Relaxed structures: Pd6ZnPb

In Pd6ZnPb, one Pb atom in 4 was replaced by Al, Ag or Cd. All runs used one cell of 32 atoms, in which the atoms and the lattice relaxed.

Pd6ZnPb (P4/mmm), relaxed in r2SCAN (VASP):
{"group": "P4/mmm", "cell": {"a": 5.675, "c": 3.928}, "sites": [["Pb", "1d", 0.5, 0.5, 0.5], ["Pd", "2e", 0, 0.5, 0.5], ["Pd", "4j", 0.2411, 0.2411, 0], ["Zn", "1b", 0, 0, 0.5]]}

Pd6ZnPb (P4/mmm), relaxed in PBEsol (VASP):
{"group": "P4/mmm", "cell": {"a": 5.618, "c": 3.9}, "sites": [["Pb", "1d", 0.5, 0.5, 0.5], ["Pd", "2e", 0, 0.5, 0.5], ["Pd", "4j", 0.2416, 0.2416, 0], ["Zn", "1b", 0, 0, 0.5]]}

Al substituting for Pb in Pd6ZnPb (P4/mmm), 1 in 4, relaxed in r2SCAN (VASP):
{"group": "I4/mmm", "cell": {"a": 7.94, "c": 15.741}, "sites": [["Al", "2b", 0, 0, 0.5], ["Pb", "2a", 0, 0, 0], ["Pb", "4e", 0, 0, 0.2471], ["Pd", "8f", 0.25, 0.25, 0.25], ["Pd", "8h", 0.2439, 0.2439, 0.5], ["Pd", "16n", 0, 0.2481, 0.3784], ["Pd", "16n", 0, 0.2639, 0.1237], ["Zn", "4c", 0, 0.5, 0], ["Zn", "4d", 0, 0.5, 0.25]]}

Al substituting for Pb in Pd6ZnPb (P4/mmm), 1 in 4, relaxed in PBEsol (VASP):
{"group": "I4/mmm", "cell": {"a": 7.867, "c": 15.62}, "sites": [["Al", "2b", 0, 0, 0.5], ["Pb", "2a", 0, 0, 0], ["Pb", "4e", 0, 0, 0.2472], ["Pd", "8f", 0.25, 0.25, 0.25], ["Pd", "8h", 0.2438, 0.2438, 0.5], ["Pd", "16n", 0, 0.2488, 0.3779], ["Pd", "16n", 0, 0.2628, 0.1237], ["Zn", "4c", 0, 0.5, 0], ["Zn", "4d", 0, 0.5, 0.25]]}

Ag substituting for Pb in Pd6ZnPb (P4/mmm), 1 in 4, relaxed in r2SCAN (VASP):
{"group": "I4/mmm", "cell": {"a": 8.067, "c": 15.363}, "sites": [["Ag", "2b", 0, 0, 0.5], ["Pb", "2a", 0, 0, 0], ["Pb", "4e", 0, 0, 0.2513], ["Pd", "8f", 0.25, 0.25, 0.25], ["Pd", "8h", 0.2491, 0.2491, 0.5], ["Pd", "16n", 0, 0.2567, 0.3763], ["Pd", "16n", 0, 0.2607, 0.1247], ["Zn", "4c", 0, 0.5, 0], ["Zn", "4d", 0, 0.5, 0.25]]}

Ag substituting for Pb in Pd6ZnPb (P4/mmm), 1 in 4, relaxed in PBEsol (VASP):
{"group": "I4/mmm", "cell": {"a": 7.959, "c": 15.344}, "sites": [["Ag", "2b", 0, 0, 0.5], ["Pb", "2a", 0, 0, 0], ["Pb", "4e", 0, 0, 0.2508], ["Pd", "8f", 0.25, 0.25, 0.25], ["Pd", "8h", 0.249, 0.249, 0.5], ["Pd", "16n", 0, 0.2555, 0.3765], ["Pd", "16n", 0, 0.2603, 0.1247], ["Zn", "4c", 0, 0.5, 0], ["Zn", "4d", 0, 0.5, 0.25]]}

Cd substituting for Pb in Pd6ZnPb (P4/mmm), 1 in 4, relaxed in r2SCAN (VASP):
{"group": "I4/mmm", "cell": {"a": 8.025, "c": 15.585}, "sites": [["Cd", "2b", 0, 0, 0.5], ["Pb", "2a", 0, 0, 0], ["Pb", "4e", 0, 0, 0.2515], ["Pd", "8f", 0.25, 0.25, 0.25], ["Pd", "8h", 0.2495, 0.2495, 0.5], ["Pd", "16n", 0, 0.2574, 0.3761], ["Pd", "16n", 0, 0.2595, 0.125], ["Zn", "4c", 0, 0.5, 0], ["Zn", "4d", 0, 0.5, 0.25]]}

Cd substituting for Pb in Pd6ZnPb (P4/mmm), 1 in 4, relaxed in PBEsol (VASP):
{"group": "I4/mmm", "cell": {"a": 7.931, "c": 15.525}, "sites": [["Cd", "2b", 0, 0, 0.5], ["Pb", "2a", 0, 0, 0], ["Pb", "4e", 0, 0, 0.2512], ["Pd", "8f", 0.25, 0.25, 0.25], ["Pd", "8h", 0.2495, 0.2495, 0.5], ["Pd", "16n", 0, 0.2569, 0.3761], ["Pd", "16n", 0, 0.259, 0.125], ["Zn", "4c", 0, 0.5, 0], ["Zn", "4d", 0, 0.5, 0.25]]}
